Relaxed structures: MgCdSe2

In MgCdSe2, every Se atom was replaced by S or Te. Each began in the structure of MgCdSe2, and the atoms and the lattice relaxed within its symmetry.

MgCdSe2 (P3m1), relaxed in PBEsol (VASP):
{"group": "P3m1", "cell": {"a": 4.266, "c": 13.807}, "sites": [["Cd", "1a", 0, 0, 0.7473], ["Cd", "1c", "2/3", "1/3", 0.0045], ["Mg", "1a", 0, 0, 0.2517], ["Mg", "1c", "2/3", "1/3", 0.4945], ["Se", "1a", 0, 0, 0.4381], ["Se", "1a", 0, 0, 0.9385], ["Se", "1c", "2/3", "1/3", 0.1958], ["Se", "1c", "2/3", "1/3", 0.6813]]}

MgCdSe2 (P3m1), relaxed in PBE (Quantum ESPRESSO):
{"group": "P3m1", "cell": {"a": 4.325, "c": 14.022}, "sites": [["Cd", "1a", 0, 0, 0.7467], ["Cd", "1c", "2/3", "1/3", 0.0053], ["Mg", "1a", 0, 0, 0.2526], ["Mg", "1c", "2/3", "1/3", 0.4939], ["Se", "1a", 0, 0, 0.438], ["Se", "1a", 0, 0, 0.9384], ["Se", "1c", "2/3", "1/3", 0.1971], ["Se", "1c", "2/3", "1/3", 0.6797]]}

MgCdSe2 (P3m1), relaxed in revTPSS (VASP):
{"group": "P3m1", "cell": {"a": 4.301, "c": 13.899}, "sites": [["Cd", "1a", 0, 0, 0.7466], ["Cd", "1c", "2/3", "1/3", 0.0049], ["Mg", "1a", 0, 0, 0.2521], ["Mg", "1c", "2/3", "1/3", 0.4939], ["Se", "1a", 0, 0, 0.4382], ["Se", "1a", 0, 0, 0.9386], ["Se", "1c", "2/3", "1/3", 0.1969], ["Se", "1c", "2/3", "1/3", 0.6804]]}

MgCdSe2 (P3m1), relaxed in LDA (SIESTA):
{"group": "P3m1", "cell": {"a": 4.224, "c": 13.653}, "sites": [["Cd", "1a", 0, 0, 0.7473], ["Cd", "1c", "2/3", "1/3", 0.0026], ["Mg", "1a", 0, 0, 0.2512], ["Mg", "1c", "2/3", "1/3", 0.4965], ["Se", "1a", 0, 0, 0.4388], ["Se", "1a", 0, 0, 0.9379], ["Se", "1c", "2/3", "1/3", 0.1937], ["Se", "1c", "2/3", "1/3", 0.6838]]}

MgCdS2 (P3m1), relaxed in PBEsol (VASP):
{"group": "P3m1", "cell": {"a": 4.079, "c": 13.141}, "sites": [["Cd", "1a", 0, 0, 0.7461], ["Cd", "1c", "2/3", "1/3", 0.0052], ["Mg", "1a", 0, 0, 0.2523], ["Mg", "1c", "2/3", "1/3", 0.4933], ["S", "1a", 0, 0, 0.4384], ["S", "1a", 0, 0, 0.9387], ["S", "1c", "2/3", "1/3", 0.1978], ["S", "1c", "2/3", "1/3", 0.6799]]}

MgCdS2 (P3m1), relaxed in PBE (Quantum ESPRESSO):
{"group": "P3m1", "cell": {"a": 4.128, "c": 13.337}, "sites": [["Cd", "1a", 0, 0, 0.7456], ["Cd", "1c", "2/3", "1/3", 0.0061], ["Mg", "1a", 0, 0, 0.2533], ["Mg", "1c", "2/3", "1/3", 0.4927], ["S", "1a", 0, 0, 0.4382], ["S", "1a", 0, 0, 0.9385], ["S", "1c", "2/3", "1/3", 0.1991], ["S", "1c", "2/3", "1/3", 0.6782]]}

MgCdS2 (P3m1), relaxed in LDA (SIESTA):
{"group": "P3m1", "cell": {"a": 4.042, "c": 13.017}, "sites": [["Cd", "1a", 0, 0, 0.7469], ["Cd", "1c", "2/3", "1/3", 0.0034], ["Mg", "1a", 0, 0, 0.2513], ["Mg", "1c", "2/3", "1/3", 0.4951], ["S", "1a", 0, 0, 0.4387], ["S", "1a", 0, 0, 0.9384], ["S", "1c", "2/3", "1/3", 0.1954], ["S", "1c", "2/3", "1/3", 0.6825]]}

MgCdTe2 (P3m1), relaxed in PBEsol (VASP):
{"group": "P3m1", "cell": {"a": 4.575, "c": 14.929}, "sites": [["Cd", "1a", 0, 0, 0.7495], ["Cd", "1c", "2/3", "1/3", 0.002], ["Mg", "1a", 0, 0, 0.2505], ["Mg", "1c", "2/3", "1/3", 0.4979], ["Te", "1a", 0, 0, 0.4376], ["Te", "1a", 0, 0, 0.9381], ["Te", "1c", "2/3", "1/3", 0.1907], ["Te", "1c", "2/3", "1/3", 0.6852]]}

MgCdTe2 (P3m1), relaxed in PBE (Quantum ESPRESSO):
{"group": "P3m1", "cell": {"a": 4.647, "c": 15.166}, "sites": [["Cd", "1a", 0, 0, 0.7487], ["Cd", "1c", "2/3", "1/3", 0.0033], ["Mg", "1a", 0, 0, 0.2515], ["Mg", "1c", "2/3", "1/3", 0.4968], ["Te", "1a", 0, 0, 0.4376], ["Te", "1a", 0, 0, 0.938], ["Te", "1c", "2/3", "1/3", 0.1927], ["Te", "1c", "2/3", "1/3", 0.6832]]}

MgCdTe2 (P3m1), relaxed in revTPSS (VASP):
{"group": "P3m1", "cell": {"a": 4.615, "c": 15.023}, "sites": [["Cd", "1a", 0, 0, 0.7491], ["Cd", "1c", "2/3", "1/3", 0.0023], ["Mg", "1a", 0, 0, 0.2507], ["Mg", "1c", "2/3", "1/3", 0.4974], ["Te", "1a", 0, 0, 0.4378], ["Te", "1a", 0, 0, 0.9382], ["Te", "1c", "2/3", "1/3", 0.1915], ["Te", "1c", "2/3", "1/3", 0.6847]]}

MgCdTe2 (P3m1), relaxed in LDA (SIESTA):
{"group": "P3m1", "cell": {"a": 4.523, "c": 14.694}, "sites": [["Cd", "1a", 0, 0, 0.7489], ["Cd", "1c", "2/3", "1/3", 0.0004], ["Mg", "1a", 0, 0, 0.2505], ["Mg", "1c", "2/3", "1/3", 0.4992], ["Te", "1a", 0, 0, 0.4388], ["Te", "1a", 0, 0, 0.9376], ["Te", "1c", "2/3", "1/3", 0.1892], ["Te", "1c", "2/3", "1/3", 0.6872]]}

MgCdS2 (P3m1), held on the lattice of MgCdSe2, relaxed in PBEsol (VASP):
{"group": "P3m1", "cell": {"a": 4.266, "c": 13.807}, "sites": [["Cd", "1a", 0, 0, 0.7469], ["Cd", "1c", "2/3", "1/3", 0.0036], ["Mg", "1a", 0, 0, 0.2521], ["Mg", "1c", "2/3", "1/3", 0.4954], ["S", "1a", 0, 0, 0.4378], ["S", "1a", 0, 0, 0.9388], ["S", "1c", "2/3", "1/3", 0.1952], ["S", "1c", "2/3", "1/3", 0.682]]}

MgCdS2 (P3m1), held on the lattice of MgCdSe2, relaxed in PBE (Quantum ESPRESSO):
{"group": "P3m1", "cell": {"a": 4.325, "c": 14.023}, "sites": [["Cd", "1a", 0, 0, 0.7457], ["Cd", "1c", "2/3", "1/3", 0.0046], ["Mg", "1a", 0, 0, 0.2535], ["Mg", "1c", "2/3", "1/3", 0.4945], ["S", "1a", 0, 0, 0.4378], ["S", "1a", 0, 0, 0.9387], ["S", "1c", "2/3", "1/3", 0.1973], ["S", "1c", "2/3", "1/3", 0.6797]]}

MgCdS2 (P3m1), held on the lattice of MgCdSe2, relaxed in LDA (SIESTA):
{"group": "P3m1", "cell": {"a": 4.224, "c": 13.653}, "sites": [["Cd", "1a", 0, 0, 0.7482], ["Cd", "1c", "2/3", "1/3", 0.0009], ["Mg", "1a", 0, 0, 0.2503], ["Mg", "1c", "2/3", "1/3", 0.498], ["S", "1a", 0, 0, 0.4385], ["S", "1a", 0, 0, 0.9382], ["S", "1c", "2/3", "1/3", 0.1916], ["S", "1c", "2/3", "1/3", 0.6859]]}
